Crystal record: C3HClTe3 (P21/c)

C3HClTe3 was derived from C3HClS3 (P21/c) by replacing S by Te.

How was it computed?
r2SCAN+D3(BJ): meta-GGA DFT (our DFT code), gave the structure
G0W0@HSE06: many-body GW (VASP), at the r2SCAN+D3(BJ) geometry

Computing times, on virtual CPUs of a shared AMD EPYC server
Method | k-points | One run
r2SCAN+D3(BJ) (our DFT code) | 5×2×2 | 1.7 min on 2 CPUs
r2SCAN+D3(BJ) (VASP) | 5×2×2 | not given
TASK (VASP) | 5×2×2 | not given
HSE06+D3(BJ) (VASP) | 3×1×1 | not given
DD-r2SCANH (VASP) | 3×1×1 | not given
G0W0@HSE06 (VASP) | 3×1×1 | not given
evGW0@r2SCAN (VASP) | 3×1×1 | not given
One run is the wall time to compute the 32-atom cell from scratch, at fixed geometry with those k-points, plus any analysis of its bands, orbitals and charges, which differs between methods. One run of DD-r2SCANH (VASP) leaves out the run for its permittivity.

The G0W0@HSE06 gap is rough, as its basis and k-mesh aren't fully converged. Spin-orbit coupling is left out of the properties listed below, though the crystal holds Te. The formation energy's elemental references include diamond-cubic C.

Where are the atoms?
{"space_group": "P21/c (No. 14)", "abc_angstrom": [4.374, 11.292, 14.967], "angles": [90, 95.72, 90], "sites": [["H", "4e", 0.2314, 0.5546, 0.0896], ["C", "4e", 0.3469, 0.6924, 0.0017], ["C", "4e", 0.3129, 0.3622, 0.3756], ["C", "4e", 0.3388, 0.6399, 0.0816], ["Te", "4e", 0.4303, 0.1447, 0.0123], ["Te", "4e", 0.4662, 0.2232, 0.3032], ["Te", "4e", 0.093, 0.5038, 0.3138], ["Cl", "4e", 0.8172, 0.3712, 0.0975]]}

What does the calculation predict?
Method | Band gap (eV) | Formation energy (eV/atom) | Volume per atom (Å³)
r2SCAN+D3(BJ) | 1.06 | 0.476 | 22.98
G0W0@HSE06 | 2.01 | n/a | n/a

In r2SCAN+D3(BJ) the gap is indirect; the valence edge is mainly Te p; the conduction edge is mainly C p and Te p. The self-consistent evGW0@r2SCAN in the program VASP gives a band gap of 1.95 eV. The machine-learned potential MACE-MPA-0+D3(BJ) has no result, as it relaxes the crystal to another structure.

What is known of its stability?
At 0 K, rVV10 in our DFT code finds no imaginary vibration at the zone centre. In r2SCAN+D3(BJ) it is unstable against its elements.